Relaxed structures: ZnTe

Hydrostatic pressure was applied to ZnTe. The atoms and the lattice relaxed at each pressure.

ZnTe (F-43m), relaxed in PBE+U (VASP):
{"group": "F-43m", "cell": {"a": 6.16}, "sites": [["Te", "4c", 0.25, 0.25, 0.25], ["Zn", "4b", 0, 0, 0.5]]}

ZnTe (F-43m), at 0.5 GPa, relaxed in PBE+U (VASP):
{"group": "F-43m", "cell": {"a": 6.137}, "sites": [["Te", "4c", 0.25, 0.25, 0.25], ["Zn", "4b", 0, 0, 0.5]]}

ZnTe (F-43m), at 0.5 GPa, relaxed in LAK (VASP):
{"group": "F-43m", "cell": {"a": 6.201}, "sites": [["Te", "4c", 0.25, 0.25, 0.25], ["Zn", "4b", 0, 0, 0.5]]}

ZnTe (F-43m), at 1 GPa, relaxed in PBE+U (VASP):
{"group": "F-43m", "cell": {"a": 6.116}, "sites": [["Te", "4c", 0.25, 0.25, 0.25], ["Zn", "4b", 0, 0, 0.5]]}

ZnTe (F-43m), at 1 GPa, relaxed in LAK (VASP):
{"group": "F-43m", "cell": {"a": 6.186}, "sites": [["Te", "4c", 0.25, 0.25, 0.25], ["Zn", "4b", 0, 0, 0.5]]}

ZnTe (F-43m), at 1.5 GPa, relaxed in PBE+U (VASP):
{"group": "F-43m", "cell": {"a": 6.095}, "sites": [["Te", "4c", 0.25, 0.25, 0.25], ["Zn", "4b", 0, 0, 0.5]]}

ZnTe (F-43m), at 1.5 GPa, relaxed in LAK (VASP):
{"group": "F-43m", "cell": {"a": 6.17}, "sites": [["Te", "4c", 0.25, 0.25, 0.25], ["Zn", "4b", 0, 0, 0.5]]}

ZnTe (F-43m), at 2 GPa, relaxed in PBE+U (VASP):
{"group": "F-43m", "cell": {"a": 6.075}, "sites": [["Te", "4c", 0.25, 0.25, 0.25], ["Zn", "4b", 0, 0, 0.5]]}

ZnTe (F-43m), at 2 GPa, relaxed in LAK (VASP):
{"group": "F-43m", "cell": {"a": 6.155}, "sites": [["Te", "4c", 0.25, 0.25, 0.25], ["Zn", "4b", 0, 0, 0.5]]}
